Hf9Mn4Fe (P63/mmc)

The starting structure is that of Hf9Re4Fe (P63/mmc), with Re replaced by Mn.

Method
VASP relaxed the atoms and the lattice in PBE, with PBE PAW potentials (Mn_pv, Fe_pv, Hf_pv), a 520 eV cutoff, Gaussian smearing of 0.1 eV and 4×4×3 k-points along the computed cell's own vectors. The spins are collinear and spin–orbit coupling is left out, so no moment has an orbital part. An atom's moment is the part within a sphere round it, so the atoms' moments needn't add up to the cell's. In a test, a search of spin orders like the one below ended with antiparallel spins for three in four known antiferromagnets, and with parallel ones for seven in eight ferromagnets.

Computing times, on virtual CPUs of a shared Intel Xeon server
Method | k-points | Work | Runs | Total CPU time
PBE (VASP) | 4×4×3 | 1 cell of 28 atoms, relaxed | 4 | 21 h
A total includes any relaxation, mostly from another method's geometry, and further runs for band edges, spin states, other properties or references, whose cells and meshes can differ.

The PBE formation energy is against the pure elements, each relaxed by the same method, and has no fitted corrections. In a test on known compounds, such values lay typically 0.05 eV per atom from measured enthalpies, and over 0.18 in one case of ten. It doesn't show whether the crystal is stable against other compounds.

Results
Net spin moment of the 28-atom cell: PBE gives 0.43 μB
Formation energy: PBE gives −0.125 eV/atom
Volume: PBE gives 17.75 Å³ per atom

In PBE the state given has parallel spins, and no gap or one of under 0.1 eV. Its spins started with sizes of 4 μB on Mn and 3 μB on Fe. The crystal was first relaxed from a start with parallel spins, and one other pattern of signs was then tried at that geometry. The first state is the one given. The other had antiparallel spins that cancel, and lay within 1 meV per atom of Mn of it, above or below. So small a difference leaves the true order open. The relaxation kept the symmetry of the atoms and their starting spins. Any distortions of under 0.02 Å were then averaged out.

Structure
The crystal is hexagonal, P63/mmc (No. 194), with a = 8.382 Å, c = 8.168 Å. These and the sites are of the conventional cell, and the computed one has 28 atoms.

Element | Site | Position | Spin moment in PBE (μB)
Mn | 6h | 0.2040, 0.1020, 1/4 | −0.09
Mn | 2a | 0, 0, 0 | 0.44
Fe | 2c | 1/3, 2/3, 1/4 | −0.02
Hf | 12k | 0.1956, 0.3911, 0.0586 | 0.00
Hf | 6h | 0.5413, 0.0825, 1/4 | 0.01